Relaxed structures: CuInS2

Biaxial strain was applied to CuInS2 in the (001) plane. Positive strain is tensile. The atoms and the rest of the lattice relaxed, so that the only stress is the imposed one.

CuInS2 (I-42d), -2% biaxial strain in the (001) plane, relaxed in PBE (GPAW):
{"group": "I-42d", "cell": {"a": 5.468, "c": 11.526}, "sites": [["Cu", "4a", 0, 0, 0], ["In", "4b", 0, 0, 0.5], ["S", "8d", 0.2206, 0.25, 0.125]]}

CuInS2 (I-42d), -1% biaxial strain in the (001) plane, relaxed in PBE (GPAW):
{"group": "I-42d", "cell": {"a": 5.524, "c": 11.383}, "sites": [["Cu", "4a", 0, 0, 0], ["In", "4b", 0, 0, 0.5], ["S", "8d", 0.2213, 0.25, 0.125]]}

CuInS2 (I-42d), +1% biaxial strain in the (001) plane, relaxed in PBE (GPAW):
{"group": "I-42d", "cell": {"a": 5.636, "c": 11.093}, "sites": [["Cu", "4a", 0, 0, 0], ["In", "4b", 0, 0, 0.5], ["S", "8d", 0.2226, 0.25, 0.125]]}

CuInS2 (I-42d), +2% biaxial strain in the (001) plane, relaxed in PBE (GPAW):
{"group": "I-42d", "cell": {"a": 5.692, "c": 10.947}, "sites": [["Cu", "4a", 0, 0, 0], ["In", "4b", 0, 0, 0.5], ["S", "8d", 0.2233, 0.25, 0.125]]}

CuInS2 (I-42d), +2% biaxial strain in the (001) plane, other dimensions held, relaxed in PBE (GPAW):
{"group": "I-42d", "cell": {"a": 5.692, "c": 11.238}, "sites": [["Cu", "4a", 0, 0, 0], ["In", "4b", 0, 0, 0.5], ["S", "8d", 0.224, 0.25, 0.125]]}
